Relaxed structures: Au2Ag

Films of Au2Ag with (11-20) faces were cut to different thicknesses. Each has the bulk's composition, and bare surfaces. Indices refer to the conventional cell of the ordered crystal (P-3m1). On the cubic axes of the simpler crystal in which Ag and Au aren't told apart, (11-20) is of the type {110}. The in-plane lattice was held at the bulk's, and all atoms relaxed.

The (11-20) surface of Au2Ag (P-3m1), 4.3 Å film, relaxed in PBEsol (VASP):
9
Lattice="7.0337 0 0 0 4.9889 0 0 0 15.8801" pbc="T T F"
Ag 3.517 2.494 6.541
Au 5.868 0.802 6.558
Au 1.166 4.187 6.558
Ag 3.517 0 7.94
Au 1.196 1.696 7.94
Au 5.838 3.292 7.94
Au 5.868 0.802 9.322
Ag 3.517 2.494 9.34
Au 1.166 4.187 9.322

The (11-20) surface of Au2Ag (P-3m1), 5.8 Å film, relaxed in PBEsol (VASP):
12
Lattice="7.0337 0 0 0 4.9889 0 0 0 17.3202" pbc="T T F"
Ag 3.517 2.494 6.55
Au 5.865 0.81 6.654
Au 1.169 4.179 6.654
Au 1.214 1.69 7.821
Au 5.82 3.299 7.821
Ag 3.517 0 7.885
Ag 3.517 2.494 9.435
Au 5.82 0.804 9.499
Au 1.214 4.185 9.499
Au 1.169 1.685 10.666
Au 5.865 3.304 10.666
Ag 3.517 0 10.77

The (11-20) surface of Au2Ag (P-3m1), 7.2 Å film, relaxed in PBEsol (VASP):
15
Lattice="7.0337 0 0 0 4.9889 0 0 0 18.7603" pbc="T T F"
Ag 3.517 2.494 6.543
Au 5.876 0.825 6.619
Au 1.158 4.164 6.619
Ag 3.517 0 7.868
Au 1.208 1.681 7.879
Au 5.825 3.308 7.879
Au 5.832 0.81 9.38
Ag 3.517 2.494 9.38
Au 1.202 4.179 9.38
Ag 3.517 0 10.893
Au 1.208 1.681 10.881
Au 5.825 3.308 10.881
Au 5.876 0.825 12.142
Au 1.158 4.164 12.142
Ag 3.517 2.494 12.217
